Crystal record: NaSnAs (P3m1)

The starting structure is a calculated one from the Alexandria database (agm001263961).

How was it computed?
Structure relaxed by r2SCAN in the program VASP. Relaxed separately: the hybrid HSE06 (VASP).

Computing times, on virtual CPUs of a shared Intel Xeon server
Method | k-points | One run
r2SCAN (VASP) | 8×8×5 | not given
MS2 (GPAW) | 8×8×5 | 77 s on 2 CPUs
LMBJ (VASP) | 8×8×5 | not given
HSE06 (VASP) | 4×4×3 | not given
RPA@r2SCAN (VASP) | n/a | not given
One run is the wall time to compute the 3-atom cell from scratch, at fixed geometry with those k-points, plus any analysis of its bands, orbitals and charges, which differs between methods. Semilocal runs correct the energies, forces and stresses of HSE06 (VASP) for a coarse k-mesh, and a single run's time leaves them out. The RPA's time for a cell covers about twenty starts of its program, on the primitive cell and several k-meshes, which count as one run.

A mobility here is the drift mobility that phonons alone allow, with no impurities, defects or alloy disorder; a Hall mobility can be 0.6 to 2 times that. It is from the Boltzmann equation at the r2SCAN geometry, with bands fitted to a separate HSE06 run and spin–orbit coupling added. The phonons and couplings are PBEsol's, as the program for them takes no meta-GGA. The phonons are adjusted to match the speeds of sound and zone-centre vibrations of r2SCAN (VASP), and PBEsol's permittivity is lowered by a rule tuned to measured ones. In tests with r2SCAN the mobility was 0.7 to 1.2 times the highest measured one for the purest crystals (Si, Ge, GaAs and InP). Across 33 crystals this ratio was typically 1.3, as it was with PBEsol, and between 0.8 and 5 in four cases out of five. A change of under about 10% can be numerical. The HSE06 k-mesh is coarse, which can put its gap about 0.05 eV off.

Where are the atoms?
The crystal is trigonal (P3m1). Its primitive cell in extended XYZ format, in Å:
3
Lattice="4.0149 0 0 -2.0075 3.477 0 0 0 5.9156" pbc="T T T"
Na 0 0 5.907
As 2.007 1.159 3.976
Sn 0 2.318 2.595

What does the calculation predict?
Method | Band gap (eV) | Formation energy (eV/atom) | Volume per atom (Å³) | Electron mobility at 300 K (mean over directions), in cm²/(V s)
r2SCAN | 0.64 | −0.413 | 27.53 | 253
HSE06 | 0.86 | −0.364 | 27.65 | n/a

In r2SCAN the gap is indirect; the valence edge is mainly As p and Sn p. Local-orbital LDA in the program SIESTA disagrees on the band gap, giving 0.21 eV. LDA in the program GPAW disagrees on the band gap, giving 0.24 eV. The hybrid MN12-SX in the program VASP has no result, as it failed a test of convergence.

What has been measured?
A sample of this composition has been made, with a cell that fits P63mc (Ochs et al., 2021).

What is known of its stability?
At 0 K, r2SCAN finds no imaginary vibration at the zone centre. The RPA's numerical error is about 5 meV per atom in a crystal with a clear gap and 15 in one without, or at times three times that, so it doesn't resolve smaller differences. In RPA@r2SCAN (VASP), at the r2SCAN geometry, this crystal's formation energy from the elements is −0.400 eV/atom.